Computed properties of MoSn2S4Se2 (C2/m)

The starting structure is that of SnS2 (P-3m1), with 1/3 of the S replaced by Se and 1/3 of the Sn replaced by Mo in one ordered arrangement.

Method
r2SCAN+rVV10: meta-GGA DFT (VASP), gave the structure
rev-vdW-DF2: plane-wave DFT (VASP), relaxed for itself
OFR2: meta-GGA DFT (VASP), at the r2SCAN+rVV10 geometry

Computing times, on virtual CPUs of a shared AMD EPYC server
Method | k-points | One run
r2SCAN+rVV10 (VASP) | 9×6×9 | not given
rev-vdW-DF2 (VASP) | 9×6×9 | not given
OFR2 (VASP) | 9×6×9 | not given
HSE06 (VASP) | 5×3×5 | not given
PBEsol+DMFT (w2dynamics) | 10×6×10 | 21 min on 8 CPUs
One run is the wall time to compute the 9-atom cell from scratch, at fixed geometry with those k-points, plus any analysis of its bands, orbitals and charges, which differs between methods. DMFT's k-points and times are for primitive cells, which can have fewer atoms, and one run covers its bands and all the iterations of its loop.

A machine-learned potential finds that this structure, once disturbed, distorts and gains at least 9 meV per atom. r2SCAN+rVV10 tends to overstate a metal's moments. The formation energy's elemental references include the S8 molecule. OFR2 is an orbital-free form of r2SCAN, made for metals, which takes the density's Laplacian in place of the kinetic energy density. The density of states is a broadened average over interpolated bands, and can be 20% or more from the value at the Fermi level itself. The spins were started parallel, and another order may lie lower.

Structure
The crystal is monoclinic (C2/m). Its primitive cell in extended XYZ format, in Å:
9
Lattice="-3.5963 0 0 0 -0.0086 5.8997 1.7981 9.7371 0.146" pbc="T T T"
S -1.798 4.319 4.503
S 0 5.409 1.543
S 0 1.054 4.57
S -1.798 8.675 1.476
Se -1.798 2.033 1.621
Se 0 7.696 4.424
Mo -1.798 0 0
Sn -1.798 6.463 5.98
Sn 0 3.266 0.066

Properties
Method | Formation energy (eV/atom) | Spin moment per atom (μB) | Volume per atom (Å³) | Density of states at E_F (states/eV per atom)
r2SCAN+rVV10 | −0.513 | 0.22 | 22.96 | 0.19
rev-vdW-DF2 | −0.438 | 0.10 | 22.46 | 0.46
OFR2 | n/a | 0.20 | n/a | 0.29

It has no band gap in r2SCAN+rVV10. Dynamical mean-field theory (PBEsol+DMFT in w2dynamics; U = 3.2 eV and J = 0.53 eV on Mo d; a static U of 3 eV on S p and 3 eV on Se p) describes the paramagnet at 600 K. Such results depend on U and J, and some true Mott insulators stay metals. The paramagnet is a bad metal, in which d electrons of Mo scatter too strongly to form quasiparticles, so it has no mass enhancement. It has unscreened d moments of up to 1.4 μB.